Na2LiSbTe4 (I-4)

Na2LiSbTe4 was built from Na2LiPSe4 (I-4) by replacing P by Sb, then replacing Se by Te.

Structure relaxed by PBEsol in the program GPAW. Also run on that structure: the hybrid HSE06 (VASP) and TASK (VASP). Relaxed separately: the machine-learned potential SevenNet-l3i5.

Computing times, on virtual CPUs of a shared Intel Xeon server
Method | k-points | One run
PBEsol (GPAW) | 5×5×5 | 1.7 min on 2 CPUs
TASK (VASP) | 5×5×5 | not given
r2SCAN (VASP) | 5×5×5 | not given
HSE06 (VASP) | 3×3×3 | not given
SevenNet-l3i5 | n/a | under 1 s on 1 CPU
One run is the wall time to compute the 8-atom cell from scratch, at fixed geometry with those k-points, plus any analysis of its bands, orbitals and charges, which differs between methods. Semilocal runs correct the energies, forces and stresses of HSE06 (VASP) for a coarse k-mesh, and a single run's time leaves them out.

A machine-learned potential finds that this structure, once disturbed, distorts and gains at least 20 meV per atom. Spin-orbit coupling is left out of the properties listed below, though the crystal holds Sb and Te. TASK is a meta-GGA for band gaps, whose exchange depends strongly on the kinetic energy density, with LDA correlation. The HSE06 k-mesh is coarse, which can put its gap about 0.05 eV off. A review of the runs doubts the harmonic-mean electron mass from PBEsol (GPAW), as the result may have an error that comes from the set-up or the analysis.

Property | Method and value
Band gap (eV) | PBEsol gives 0.26, HSE06 gives 0.82, TASK gives 0.76
Formation energy (eV/atom) | PBEsol gives −0.452, SevenNet-l3i5 gives −0.549
Volume per atom (Å³) | PBEsol gives 32.71, SevenNet-l3i5 gives 34.00
Harmonic-mean electron mass (m_e) | HSE06 gives 0.625, TASK gives 0.632
Harmonic-mean hole mass (m_e) | HSE06 gives 0.63, TASK gives 0.71

The PBEsol gap is so narrow that the bands may be crossed or inverted. r2SCAN in the program VASP disagrees on the harmonic-mean hole mass, giving 1.33 m_e.

At 0 K, SevenNet-l3i5 finds it unstable, with imaginary vibration at the zone centre (down to 30i cm⁻¹).

The crystal is tetragonal (I-4). Its primitive cell in extended XYZ format, in Å:
8
Lattice="-3.9761 3.9761 4.138 3.9761 -3.9761 4.138 3.9761 3.9761 -4.138" pbc="T T T"
Li 0 0 4.138
Na 0 0 0
Na 3.976 0 2.069
Sb 0 3.976 2.069
Te -1.451 2.237 3.591
Te 1.739 2.525 0.547
Te 5.427 1.739 -0.547
Te 2.237 1.451 4.685

Li has 4 Te at 2.72 Å; Sb has 4 Te at 2.73 Å.